Relaxed structures: Sr2TiNbO6

In Sr2TiNbO6, every Ti atom was replaced by Sb or La. Each began in the structure of Sr2TiNbO6, and the atoms and the lattice relaxed within its symmetry.

Sr2LaNbO6 (P4/mmm), unstable to distortion according to a learned potential, relaxed in PBE (Quantum ESPRESSO):
{"group": "P4/mmm", "cell": {"a": 4.356, "c": 8.679}, "sites": [["La", "1c", 0.5, 0.5, 0], ["Nb", "1d", 0.5, 0.5, 0.5], ["O", "2e", 0, 0.5, 0.5], ["O", "2f", 0, 0.5, 0], ["O", "2h", 0.5, 0.5, 0.2811], ["Sr", "2g", 0, 0, 0.2523]]}
